Relaxed structures: TiSn3S4Se4

The amount of P in TiSn3S4Se4 was varied, by putting it in place of one S atom (site 2 of 3) in cells of 24 and 12 atoms. In each cell the atoms and the lattice relaxed.

TiSn3S4Se4 (Cm), relaxed in LDA (SIESTA):
{"group": "Cm", "cell": {"a": 12.297, "b": 7.45, "c": 7.211, "beta": 121.94}, "sites": [["S", "2a", 0.3633, 0.5, 0.6033], ["S", "2a", 0.4019, 0, 0.1424], ["S", "4b", 0.1244, 0.2597, 0.6141], ["Se", "2a", 0.3634, 0, 0.6316], ["Se", "2a", 0.3815, 0.5, 0.103], ["Se", "4b", 0.1177, 0.2464, 0.1372], ["Sn", "2a", 0.12, 0.5, 0.8759], ["Sn", "4b", 0.3733, 0.2439, 0.3624], ["Ti", "2a", 0.1391, 0.5, 0.4166]]}

P substituting for S (site 2 of 3) in TiSn3S4Se4 (Cm), 12.5% P, relaxed in r2SCAN (VASP):
24
Lattice="0 -7.5658 0 -2.2779 3.7829 -6.2472 10.7906 3.7829 -6.5479" pbc="T T T"
Sn 5.163 1.776 -10.122
Ti 8.622 3.783 -10.088
Sn 5.163 5.79 -10.122
S 7.396 -2.091 -8.842
S 7.396 2.091 -8.842
S 4.071 0 -8.746
Se 4.098 3.783 -8.667
Sn -0.169 0 -7.176
Sn 6.357 3.783 -7.134
P 9.8 0 -6.055
Se 2.198 0 -5.664
Se 8.629 -3.783 -5.614
S 2.382 -3.783 -5.47
Se 5.316 -1.895 -5.497
Se 5.316 1.895 -5.497
Se -1.792 -1.726 -5.446
Se -1.792 1.726 -5.446
Sn 1.291 -1.89 -3.993
Sn 1.291 1.89 -3.993
Ti 4.22 -3.783 -3.948
Se -0.251 -3.783 -2.91
S 0.037 0 -2.649
S 3.311 -5.54 -2.537
S 3.311 -2.026 -2.537

P substituting for S (site 2 of 3) in TiSn3S4Se4 (Cm), 12.5% P, relaxed in PBEsol (VASP):
24
Lattice="0 -7.4753 0 -2.2414 3.7376 -6.1693 10.5368 3.7376 -6.4369" pbc="T T T"
Sn 5.064 1.807 -10.043
Sn 5.064 5.669 -10.043
Ti 8.411 3.738 -9.896
S 7.273 -2.039 -8.697
S 3.996 0 -8.655
S 7.273 2.039 -8.697
Se 3.927 3.738 -8.524
Sn -0.18 0 -7.065
Sn 6.165 3.738 -7.024
P 9.466 0 -5.999
Se 8.501 -3.738 -5.614
Se 2.209 0 -5.604
S 2.342 -3.738 -5.411
Se 5.109 -1.838 -5.412
Se -1.808 -1.71 -5.387
Se -1.808 1.71 -5.387
Se 5.109 1.838 -5.412
Sn 1.25 -1.877 -3.944
Sn 1.25 1.877 -3.944
Ti 4.166 -3.738 -3.846
Se -0.293 -3.738 -2.773
S 0.018 0 -2.561
S 3.252 -5.491 -2.451
S 3.252 -1.984 -2.451

P substituting for S (site 2 of 3) in TiSn3S4Se4 (Cm), 12.5% P, relaxed in LDA (SIESTA):
24
Lattice="0 -7.4017 0 -2.2129 3.7008 -6.1145 10.3275 3.7008 -6.3523" pbc="T T T"
Sn 4.972 1.83 -9.979
Sn 4.972 5.571 -9.979
Ti 8.246 3.701 -9.697
S 7.184 -1.963 -8.569
S 3.9 0 -8.587
S 7.184 1.963 -8.569
Se 3.782 3.701 -8.397
Sn -0.145 0 -7.018
Sn 6.032 3.701 -6.939
P 9.23 0 -5.96
Se 8.395 -3.701 -5.612
Se 2.217 0 -5.579
S 2.267 -3.701 -5.402
Se 4.955 -1.779 -5.377
Se 4.955 1.779 -5.377
Se -1.759 -1.702 -5.326
Se -1.759 1.702 -5.326
Sn 1.155 -1.854 -3.916
Sn 1.155 1.854 -3.916
Ti 4.074 -3.701 -3.821
Se -0.365 -3.701 -2.619
S 3.205 -5.47 -2.439
S 3.205 -1.931 -2.439
S -0.01 0 -2.404

P substituting for S (site 2 of 3) in TiSn3S4Se4 (Cm), 25% P, relaxed in r2SCAN (VASP):
12
Lattice="-6.63 -3.9431 0.0801 -6.63 3.9431 0.0801 4.2457 0 -6.4691" pbc="T T T"
P -3.276 0 -6.29
Se 2.077 0 -5.645
Se -1.877 -1.663 -5.459
Se -1.877 1.663 -5.459
Sn -5.622 -1.984 -3.973
Sn -5.622 1.984 -3.973
Ti -2.12 0 -3.449
S -3.415 -1.721 -2.459
S -0.006 0 -2.526
S -3.415 1.721 -2.459
Se -7.045 0 -2.018
Sn -4.384 0 -0.771

P substituting for S (site 2 of 3) in TiSn3S4Se4 (Cm), 25% P, relaxed in PBEsol (VASP):
12
Lattice="-6.5408 -3.7952 0.0309 -6.5408 3.7952 0.0309 4.1417 0 -6.3709" pbc="T T T"
P -3.296 0 -6.176
Se 2.051 0 -5.621
Se -1.845 -1.675 -5.405
Se -1.845 1.675 -5.405
Sn -5.596 -1.858 -3.989
Sn -5.596 1.858 -3.989
Ti -2.111 0 -3.438
S -3.398 -1.717 -2.487
S -0.038 0 -2.469
S -3.398 1.717 -2.487
Se -7.009 0 -2.039
Sn -4.334 0 -0.784

P substituting for S (site 2 of 3) in TiSn3S4Se4 (Cm), 25% P, relaxed in LDA (SIESTA):
12
Lattice="-6.5028 -3.6505 0.0037 -6.5028 3.6505 0.0037 4.0915 0 -6.3267" pbc="T T T"
P -3.345 0 -6.122
Se 2.049 0 -5.659
Se -1.829 -1.695 -5.373
Se -1.829 1.695 -5.373
Sn -5.57 -1.74 -4.015
Sn -5.57 1.74 -4.015
Ti -2.093 0 -3.421
S -3.374 -1.724 -2.503
S -3.374 1.724 -2.503
S -0.057 0 -2.42
Se -7.073 0 -2.043
Sn -4.321 0 -0.804
